Computed properties of W4RhAl5 (P4/m)

W4RhAl5 was built from Ru4RhAl5 (P4/m; itself made from RuAl by substitution) by replacing Ru by W.

Method
The DFT code relaxed the cell in r2SCAN, with the DFT code's soft PAW datasets, plane waves to 500 eV, Gaussian smearing of 0.1 eV. That geometry also served for the hybrid HSE06. A copy was also relaxed with PBEsol.

Computing times, on virtual CPUs of a shared AMD EPYC server
Method | k-points | One run
r2SCAN | 5×5×10 | 50 s on 1 CPU
PBEsol | 5×5×10 | 25 s on 1 CPU
r2SCAN+SOC | 5×5×10 | 1.7 min on 1 CPU
HSE06 | 5×5×10 | 81 s on 6 CPUs
One run is the wall time to compute the 10-atom cell from scratch, at fixed geometry with those k-points, plus any analysis of its bands, orbitals and charges, which differs between methods.

A machine-learned potential finds that this structure, once disturbed, distorts and gains at least 29 meV per atom. HSE06 tends to make a metal's bands too wide and its moments too large, so a GGA is often nearer to measurement. The density of states is a broadened average over interpolated bands, and can be 20% or more from the value at the Fermi level itself.

Structure
The crystal is tetragonal (P4/m). Its primitive cell in extended XYZ format, in Å:
10
Lattice="7.2446 0 0 0 7.2446 0 0 0 2.8255" pbc="T T T"
Al 0.854 5.356 0
Al 1.888 0.854 0
Al 3.622 3.622 0
Al 5.356 6.39 0
Al 6.39 1.888 0
W 1.27 3.102 1.413
W 3.102 5.975 1.413
W 4.142 1.27 1.413
W 5.975 4.142 1.413
Rh 0 0 1.413

Properties
Formation energy (eV/atom): r2SCAN gives −0.078, PBEsol gives −0.058
Volume per atom (Å³): r2SCAN gives 14.83, PBEsol gives 14.72
Bulk modulus (GPa): PBEsol gives 189
Density of states at E_F (states/eV per atom): r2SCAN gives 0.56, HSE06 gives 0.45, PBEsol gives 0.59
Highest phonon at Γ (cm⁻¹): PBEsol gives 397

It has no band gap in r2SCAN, and the states at the Fermi level are mainly W d. It has none in HSE06 either.

Stability
At 0 K, PBEsol finds no imaginary vibration at the zone centre, though the machine-learned potential PET-OMAD-S finds it unstable against strain.